Relaxed structures: Rb2Se

Hydrostatic pressure was applied to Rb2Se. The atoms and the lattice relaxed at each pressure.

Rb2Se (Fm-3m), at 0.5 GPa, relaxed in PBEsol (Quantum ESPRESSO):
{"group": "Fm-3m", "cell": {"a": 7.868}, "sites": [["Rb", "8c", 0.25, 0.25, 0.25], ["Se", "4a", 0, 0, 0]]}

Rb2Se (Fm-3m), at 0.5 GPa, relaxed in r2SCAN (GPAW):
{"group": "Fm-3m", "cell": {"a": 7.958}, "sites": [["Rb", "8c", 0.25, 0.25, 0.25], ["Se", "4a", 0, 0, 0]]}

Rb2Se (Fm-3m), at 1 GPa, relaxed in PBEsol (Quantum ESPRESSO):
{"group": "Fm-3m", "cell": {"a": 7.798}, "sites": [["Rb", "8c", 0.25, 0.25, 0.25], ["Se", "4a", 0, 0, 0]]}

Rb2Se (Fm-3m), at 2 GPa, relaxed in PBEsol (Quantum ESPRESSO):
{"group": "Fm-3m", "cell": {"a": 7.68}, "sites": [["Rb", "8c", 0.25, 0.25, 0.25], ["Se", "4a", 0, 0, 0]]}
